Crystal record: Mg16NiAl12 (R3m)

The starting structure is Materials Project mp-1185680.

Method
VASP relaxed the atoms and the lattice in PBE, with PBE PAW potentials (Mg, Al, Ni_pv), a 520 eV cutoff, Gaussian smearing of 0.1 eV and 4×4×4 k-points along the computed cell's own vectors. The spins are collinear and spin–orbit coupling is left out, so no moment has an orbital part. An atom's moment is the part within a sphere round it, so the atoms' moments needn't add up to the cell's.

Computing times, on virtual CPUs of a shared server
Method | k-points | Work | Runs | Total CPU time
PBE (VASP) | 4×4×4 | 1 cell of 29 atoms, relaxed | 3 | 48 min
A total includes any relaxation, mostly from another method's geometry, and further runs for band edges, spin states, other properties or references, whose cells and meshes can differ.

The PBE formation energy is against the pure elements, each relaxed by the same method, and has no fitted corrections. In a test on known compounds, such values lay typically 0.05 eV per atom from measured enthalpies, and over 0.18 in one case of ten. It doesn't show whether the crystal is stable against other compounds.

Structure
The crystal is trigonal, R3m (No. 160, hexagonal axes), with a = 14.603 Å, c = 9.205 Å. These and the sites are of the conventional cell, and the computed one has 29 atoms.

Element | Site | Position | Spin moment in PBE (μB)
Mg | 9b | 0.4317, 0.2158, 0.2179 | 0.00
Mg | 9b | 0.0873, 0.1745, 0.4820 | 0.00
Mg | 3a | 0, 0, 0.9919 | 0.00
Mg | 9b | 0.1973, 0.3946, 0.1207 | 0.00
Mg | 18c | 0.3747, 0.0239, 0.0331 | 0.00
Al | 9b | 0.6032, 0.2063, 0.0473 | 0.00
Al | 9b | 0.5366, 0.0732, 0.2755 | 0.00
Al | 18c | 0.1803, 0.0001, 0.1857 | 0.00
Ni | 3a | 0, 0, 0.2655 | 0.00

Results
Net spin moment of the 29-atom cell: PBE gives 0.00 μB
Formation energy: PBE gives −0.031 eV/atom
Volume: PBE gives 19.54 Å³ per atom

In PBE the state given has no atom with a moment of 0.1 μB or more, and no gap or one of under 0.1 eV. Its spins started with sizes of 1.5 μB on Ni. The crystal was relaxed from a start with parallel spins. No antiparallel start was tried, and one might keep its moments. The relaxation kept the symmetry of the atoms and their starting spins. Any distortions of under 0.02 Å were then averaged out.